Relaxed structures: GaAlNAs

A uniaxial stress strained GaAlNAs along [0001]. Positive strain is tensile. Indices refer to the conventional cell of the ordered crystal (P3m1). The atoms and the rest of the lattice relaxed, so that the only stress is the imposed one.

GaAlNAs (P3m1), -1.5% uniaxial strain along [0001], relaxed in PBE (VASP):
{"group": "P3m1", "cell": {"a": 3.571, "c": 5.958}, "sites": [["Al", "1b", "1/3", "2/3", 0.0502], ["As", "1b", "1/3", "2/3", 0.6346], ["Ga", "1a", 0, 0, 0.4488], ["N", "1a", 0, 0, 0.1164]]}

GaAlNAs (P3m1), -0.75% uniaxial strain along [0001], relaxed in PBE (VASP):
{"group": "P3m1", "cell": {"a": 3.565, "c": 6.003}, "sites": [["Al", "1b", "1/3", "2/3", 0.0496], ["As", "1b", "1/3", "2/3", 0.635], ["Ga", "1a", 0, 0, 0.4482], ["N", "1a", 0, 0, 0.1172]]}

GaAlNAs (P3m1), +0.75% uniaxial strain along [0001], relaxed in PBE (VASP):
{"group": "P3m1", "cell": {"a": 3.552, "c": 6.094}, "sites": [["Al", "1b", "1/3", "2/3", 0.0487], ["As", "1b", "1/3", "2/3", 0.6355], ["Ga", "1a", 0, 0, 0.4471], ["N", "1a", 0, 0, 0.1188]]}

GaAlNAs (P3m1), +1.5% uniaxial strain along [0001], relaxed in PBE (VASP):
{"group": "P3m1", "cell": {"a": 3.546, "c": 6.139}, "sites": [["Al", "1b", "1/3", "2/3", 0.0485], ["As", "1b", "1/3", "2/3", 0.6357], ["Ga", "1a", 0, 0, 0.4464], ["N", "1a", 0, 0, 0.1195]]}

GaAlNAs (P3m1), +1.5% uniaxial strain along [0001], other dimensions held, relaxed in PBE (VASP):
{"group": "P3m1", "cell": {"a": 3.559, "c": 6.139}, "sites": [["Al", "1b", "1/3", "2/3", 0.0485], ["As", "1b", "1/3", "2/3", 0.6351], ["Ga", "1a", 0, 0, 0.4468], ["N", "1a", 0, 0, 0.1196]]}
